Relaxed structures from a DFT study of Al on Ga's site in GaP (F-43m); neutral

They can include metastable forms, forms that only their symmetry keeps from distorting, and reference structures, such as a clean host or a free molecule. Many lattices were held, and may come from another functional.

A supercell with the defect (1 Al, 31 Ga and 32 P atoms), relaxed in r2SCAN:
64
Lattice="0 10.9335 0 -10.9335 0 0 0 0 10.9335" pbc="T T T"
Ga -5.467 -0.001 0.001
Al -0.001 -0.001 0.001
Ga -8.2 2.733 0.002
Ga -2.735 2.733 0
Ga -5.467 5.466 0.001
Ga -0.001 5.466 0.001
Ga -8.2 8.199 0
Ga -2.735 8.199 0.001
P -9.569 1.365 1.363
P -4.099 1.367 1.366
P -6.832 4.101 1.366
P -1.366 4.101 1.366
P -9.566 6.834 1.366
P -4.1 6.834 1.366
P -6.833 9.567 1.366
P -1.363 9.57 1.363
Ga -8.2 0 2.735
Ga -5.467 2.733 2.734
Ga 0 2.733 2.735
Ga -8.201 5.466 2.734
Ga -2.734 5.466 2.734
Ga -5.467 8.2 2.734
Ga -0.002 8.199 2.735
Ga -2.735 10.932 2.735
P -6.832 1.367 4.1
P -1.366 1.367 4.099
P -9.566 4.101 4.1
P -4.099 4.101 4.099
P -6.833 6.834 4.099
P -1.366 6.834 4.1
P -9.566 9.567 4.099
P -4.1 9.567 4.1
Ga -5.467 -0.001 5.467
Ga -0.001 -0.001 5.467
Ga -8.201 2.733 5.467
Ga -2.734 2.733 5.467
Ga -5.467 5.466 5.467
Ga -0.001 5.466 5.467
Ga -8.201 8.2 5.467
Ga -2.734 8.2 5.467
P -9.566 1.367 6.833
P -4.1 1.367 6.832
P -6.833 4.101 6.833
P -1.366 4.101 6.832
P -9.566 6.834 6.832
P -4.099 6.834 6.833
P -6.832 9.567 6.832
P -1.366 9.567 6.833
Ga -2.735 0 8.2
Ga -5.467 2.733 8.201
Ga -0.002 2.733 8.2
Ga -8.201 5.466 8.201
Ga -2.734 5.466 8.201
Ga -5.467 8.2 8.201
Ga 0 8.199 8.2
Ga -8.2 10.932 8.2
P -6.833 1.367 9.566
P -1.363 1.364 9.569
P -9.566 4.101 9.566
P -4.1 4.101 9.566
P -6.832 6.834 9.566
P -1.366 6.834 9.566
P -9.569 9.57 9.569
P -4.099 9.567 9.566

A supercell with the defect (1 Al, 107 Ga and 108 P atoms), relaxed in r2SCAN:
216
Lattice="0 16.4002 0 -16.4002 0 0 0 0 16.4002" pbc="T T T"
Ga -10.933 0 0
Ga -5.467 0 0
Al 0.001 0.001 -0.001
Ga -13.666 2.734 0.001
Ga -8.2 2.733 0
Ga -2.734 2.734 -0.001
Ga -10.933 5.467 0
Ga -5.467 5.467 0
Ga 0 5.467 0
Ga -13.667 8.2 0
Ga -8.2 8.2 0
Ga -2.733 8.2 0
Ga -10.933 10.933 0
Ga -5.467 10.933 0
Ga 0 10.933 0
Ga -13.666 13.666 -0.001
Ga -8.2 13.667 0
Ga -2.734 13.666 0.001
P -15.036 1.364 1.364
P -9.567 1.367 1.367
P -4.1 1.367 1.367
P -12.3 4.101 1.367
P -6.833 4.1 1.367
P -1.367 4.1 1.367
P -15.034 6.833 1.367
P -9.567 6.834 1.367
P -4.1 6.833 1.367
P -12.3 9.567 1.367
P -6.833 9.567 1.367
P -1.367 9.567 1.367
P -15.033 12.3 1.367
P -9.567 12.3 1.367
P -4.1 12.3 1.367
P -12.3 15.033 1.367
P -6.833 15.034 1.367
P -1.363 15.037 1.363
Ga -13.666 0.001 2.734
Ga -8.2 0 2.733
Ga -2.734 -0.001 2.734
Ga -10.933 2.733 2.733
Ga -5.467 2.733 2.733
Ga 0.001 2.734 2.734
Ga -13.667 5.467 2.733
Ga -8.2 5.467 2.733
Ga -2.733 5.467 2.733
Ga -10.933 8.2 2.733
Ga -5.467 8.2 2.733
Ga 0 8.2 2.733
Ga -13.667 10.933 2.733
Ga -8.2 10.933 2.733
Ga -2.733 10.933 2.733
Ga -10.933 13.667 2.733
Ga -5.467 13.667 2.733
Ga -0.001 13.666 2.734
P -12.3 1.367 4.101
P -6.833 1.367 4.1
P -1.367 1.367 4.1
P -15.034 4.1 4.101
P -9.567 4.1 4.1
P -4.1 4.1 4.1
P -12.3 6.833 4.1
P -6.833 6.833 4.1
P -1.367 6.833 4.1
P -15.033 9.567 4.1
P -9.567 9.567 4.1
P -4.1 9.567 4.1
P -12.3 12.3 4.1
P -6.833 12.3 4.1
P -1.367 12.3 4.1
P -15.033 15.033 4.1
P -9.567 15.033 4.1
P -4.1 15.034 4.1
Ga -10.933 0 5.467
Ga -5.467 0 5.467
Ga 0 0 5.467
Ga -13.667 2.733 5.467
Ga -8.2 2.733 5.467
Ga -2.733 2.733 5.467
Ga -10.933 5.467 5.467
Ga -5.467 5.467 5.467
Ga 0 5.467 5.467
Ga -13.667 8.2 5.467
Ga -8.2 8.2 5.467
Ga -2.733 8.2 5.467
Ga -10.933 10.933 5.467
Ga -5.467 10.933 5.467
Ga 0 10.933 5.467
Ga -13.667 13.667 5.467
Ga -8.2 13.667 5.467
Ga -2.733 13.667 5.467
P -15.034 1.367 6.833
P -9.567 1.367 6.833
P -4.1 1.367 6.833
P -12.3 4.1 6.833
P -6.833 4.1 6.833
P -1.367 4.1 6.833
P -15.033 6.833 6.833
P -9.567 6.833 6.833
P -4.1 6.833 6.833
P -12.3 9.567 6.833
P -6.833 9.567 6.833
P -1.367 9.567 6.833
P -15.033 12.3 6.833
P -9.567 12.3 6.833
P -4.1 12.3 6.833
P -12.3 15.033 6.833
P -6.833 15.034 6.833
P -1.367 15.034 6.833
Ga -13.667 0 8.2
Ga -8.2 0 8.2
Ga -2.733 0 8.2
Ga -10.933 2.733 8.2
Ga -5.467 2.733 8.2
Ga 0 2.733 8.2
Ga -13.667 5.467 8.2
Ga -8.2 5.467 8.2
Ga -2.733 5.467 8.2
Ga -10.933 8.2 8.2
Ga -5.467 8.2 8.2
Ga 0 8.2 8.2
Ga -13.667 10.933 8.2
Ga -8.2 10.933 8.2
Ga -2.733 10.933 8.2
Ga -10.933 13.667 8.2
Ga -5.467 13.667 8.2
Ga 0 13.667 8.2
P -12.3 1.367 9.567
P -6.833 1.367 9.567
P -1.367 1.367 9.567
P -15.033 4.1 9.567
P -9.567 4.1 9.567
P -4.1 4.1 9.567
P -12.3 6.833 9.567
P -6.833 6.833 9.567
P -1.367 6.834 9.567
P -15.033 9.567 9.567
P -9.567 9.567 9.567
P -4.1 9.567 9.567
P -12.3 12.3 9.567
P -6.833 12.3 9.567
P -1.367 12.3 9.567
P -15.034 15.034 9.567
P -9.567 15.034 9.567
P -4.1 15.033 9.567
Ga -10.933 0 10.933
Ga -5.467 0 10.933
Ga 0 0 10.933
Ga -13.667 2.733 10.933
Ga -8.2 2.733 10.933
Ga -2.733 2.733 10.933
Ga -10.934 5.467 10.934
Ga -5.467 5.467 10.933
Ga 0 5.467 10.933
Ga -13.667 8.2 10.933
Ga -8.2 8.2 10.933
Ga -2.733 8.2 10.933
Ga -10.933 10.933 10.933
Ga -5.467 10.933 10.933
Ga 0 10.933 10.933
Ga -13.667 13.667 10.933
Ga -8.2 13.667 10.933
Ga -2.733 13.667 10.933
P -15.034 1.367 12.3
P -9.567 1.367 12.3
P -4.101 1.367 12.3
P -12.3 4.1 12.3
P -6.833 4.1 12.3
P -1.367 4.101 12.3
P -15.033 6.833 12.3
P -9.567 6.833 12.3
P -4.1 6.833 12.3
P -12.3 9.567 12.3
P -6.833 9.567 12.3
P -1.367 9.567 12.3
P -15.034 12.3 12.3
P -9.567 12.3 12.3
P -4.1 12.3 12.3
P -12.3 15.034 12.3
P -6.833 15.033 12.3
P -1.367 15.033 12.3
Ga -13.666 -0.001 13.666
Ga -8.2 0 13.667
Ga -2.734 0.001 13.666
Ga -10.933 2.733 13.667
Ga -5.467 2.733 13.667
Ga -0.001 2.734 13.666
Ga -13.667 5.467 13.667
Ga -8.2 5.467 13.667
Ga -2.733 5.467 13.667
Ga -10.933 8.2 13.667
Ga -5.467 8.2 13.667
Ga 0 8.2 13.667
Ga -13.667 10.933 13.667
Ga -8.2 10.933 13.667
Ga -2.733 10.933 13.667
Ga -10.933 13.667 13.667
Ga -5.467 13.667 13.667
Ga 0.001 13.666 13.666
P -12.3 1.367 15.034
P -6.833 1.367 15.034
P -1.364 1.364 15.036
P -15.034 4.1 15.034
P -9.567 4.1 15.033
P -4.101 4.1 15.034
P -12.3 6.833 15.033
P -6.833 6.833 15.033
P -1.367 6.833 15.034
P -15.034 9.567 15.034
P -9.567 9.567 15.033
P -4.1 9.567 15.033
P -12.3 12.3 15.034
P -6.833 12.3 15.033
P -1.367 12.3 15.033
P -15.036 15.036 15.036
P -9.567 15.034 15.034
P -4.1 15.033 15.033

A supercell with the defect (1 Al, 31 Ga and 32 P atoms), relaxed in HSE06 with r2SCAN's correction to the forces for the k-mesh:
64
Lattice="0 10.9251 0 -10.9251 0 0 0 0 10.9251" pbc="T T T"
Ga -5.463 0 0
Ga -8.194 2.731 0.001
Ga -2.732 2.731 0
Ga -5.463 5.462 0
Ga 0 5.462 0
Ga -8.194 8.193 0
Ga -2.733 8.193 0.001
Al -0.001 10.924 0.001
P -9.561 1.364 1.363
P -4.096 1.366 1.365
P -6.828 4.098 1.365
P -1.365 4.097 1.365
P -9.559 6.829 1.365
P -4.097 6.828 1.365
P -6.828 9.56 1.365
P -1.364 9.561 1.364
Ga -8.194 0 2.732
Ga -2.733 -0.001 2.733
Ga -5.463 2.731 2.732
Ga 0 2.731 2.732
Ga -8.194 5.462 2.732
Ga -2.732 5.462 2.732
Ga -5.463 8.193 2.732
Ga -0.001 8.193 2.732
P -6.827 1.366 4.097
P -1.365 1.366 4.096
P -9.559 4.098 4.097
P -4.096 4.097 4.096
P -6.828 6.829 4.096
P -1.365 6.828 4.097
P -9.559 9.56 4.096
P -4.097 9.56 4.097
Ga -5.463 0 5.463
Ga 0 0 5.463
Ga -8.194 2.731 5.463
Ga -2.732 2.731 5.463
Ga -5.463 5.462 5.463
Ga 0 5.462 5.463
Ga -8.194 8.193 5.463
Ga -2.732 8.193 5.463
P -9.559 1.366 6.828
P -4.097 1.366 6.827
P -6.828 4.097 6.828
P -1.365 4.098 6.828
P -9.559 6.828 6.827
P -4.096 6.829 6.828
P -6.828 9.56 6.827
P -1.365 9.56 6.828
Ga -8.194 -0.001 8.194
Ga -2.732 0 8.194
Ga -5.463 2.731 8.194
Ga -0.001 2.731 8.194
Ga -8.194 5.462 8.194
Ga -2.732 5.462 8.194
Ga -5.463 8.193 8.194
Ga 0 8.193 8.194
P -6.828 1.366 9.559
P -1.363 1.364 9.561
P -9.559 4.097 9.559
P -4.097 4.098 9.559
P -6.827 6.828 9.559
P -1.365 6.829 9.559
P -9.561 9.562 9.561
P -4.096 9.56 9.559

A supercell with the defect (1 Al, 31 Ga and 32 P atoms), relaxed in PBEsol with r2SCAN's correction to the forces for the k-mesh:
64
Lattice="0 10.9486 0 -10.9486 0 0 0 0 10.9486" pbc="T T T"
Ga -5.475 -0.001 0.001
Al -0.001 -0.001 0.001
Ga -8.212 2.737 0.001
Ga -2.738 2.737 0
Ga -5.475 5.474 0.001
Ga -0.001 5.474 0.001
Ga -8.212 8.211 0
Ga -2.738 8.211 0.001
P -9.583 1.366 1.364
P -4.105 1.369 1.368
P -6.842 4.107 1.368
P -1.368 4.106 1.368
P -9.579 6.844 1.368
P -4.105 6.843 1.368
P -6.842 9.581 1.368
P -1.364 9.584 1.364
Ga -8.212 0 2.738
Ga -5.475 2.736 2.738
Ga 0 2.737 2.738
Ga -8.212 5.474 2.738
Ga -2.738 5.474 2.738
Ga -5.475 8.211 2.738
Ga -0.001 8.211 2.738
Ga -2.738 10.947 2.738
P -6.842 1.369 4.105
P -1.368 1.369 4.105
P -9.58 4.107 4.105
P -4.105 4.106 4.105
P -6.842 6.844 4.105
P -1.368 6.843 4.105
P -9.579 9.581 4.105
P -4.105 9.581 4.105
Ga -5.475 -0.001 5.475
Ga -0.001 -0.001 5.475
Ga -8.212 2.736 5.475
Ga -2.738 2.736 5.475
Ga -5.475 5.474 5.475
Ga -0.001 5.474 5.475
Ga -8.212 8.211 5.475
Ga -2.738 8.211 5.475
P -9.579 1.369 6.842
P -4.105 1.369 6.842
P -6.842 4.106 6.842
P -1.368 4.107 6.842
P -9.58 6.843 6.842
P -4.105 6.844 6.842
P -6.842 9.581 6.842
P -1.368 9.581 6.842
Ga -2.738 0 8.212
Ga -5.475 2.736 8.212
Ga -0.002 2.737 8.212
Ga -8.212 5.474 8.212
Ga -2.738 5.474 8.212
Ga -5.475 8.211 8.212
Ga 0 8.211 8.212
Ga -8.212 10.947 8.212
P -6.842 1.369 9.579
P -1.364 1.366 9.583
P -9.579 4.106 9.579
P -4.105 4.107 9.58
P -6.842 6.843 9.58
P -1.368 6.844 9.579
P -9.583 9.584 9.583
P -4.105 9.581 9.579
